Trigonal TiNbCSi from first principles

The starting structure is that of TiNbC2 (R-3m), with 1/2 of the C replaced by Si in one ordered arrangement.

We optimised the atoms and lattice with plane-wave PBEsol in GPAW, keeping the symmetry. For comparison we relaxed it with the machine-learned potential MACE-MPA-0.

Computing times, on virtual CPUs of a shared server
Method | k-points | One run
PBEsol (GPAW) | 14×14×14 | 2.9 min on 8 CPUs
SCAN (VASP) | 14×14×14 | not given
MACE-MPA-0 | n/a | under 1 s on 1 CPU
One run is the wall time to compute the 4-atom cell from scratch, at fixed geometry with those k-points, plus any analysis of its bands, orbitals and charges, which differs between methods.

A machine-learned potential finds that this structure, once disturbed, distorts and gains at least 30 meV per atom. The density of states is a broadened average over interpolated bands, and can be 20% or more from the value at the Fermi level itself. The formation energy's elemental references include diamond-cubic C. The Fermi velocity is from interpolated bands, which at times puts it 10 to 20% too low.

The crystal is trigonal (R3m). Its primitive cell in extended XYZ format, in Å:
4
Lattice="1.5246 2.6407 0 -1.5246 2.6407 0 0 -1.7605 6.6133" pbc="T T T"
C 0 3.521 1.712
Si 0 0 4.931
Ti 0 1.76 2.833
Nb 0 0 0.444

At 0 K, MACE-MPA-0 finds it unstable, with imaginary vibration in a supercell of 16 atoms (down to 107i cm⁻¹).

Property | PBEsol | MACE-MPA-0
Formation energy (eV/atom) | −0.656 | −0.655
Volume per atom (Å³) | 13.31 | 13.70
Bulk modulus (GPa) | n/a | 163
Density of states at E_F (states/eV per atom) | 0.58 | n/a
Mean Fermi velocity (10⁵ m/s) | 4.2 | n/a

It has no band gap in PBEsol, and the states at the Fermi level are mainly Nb d and Ti d.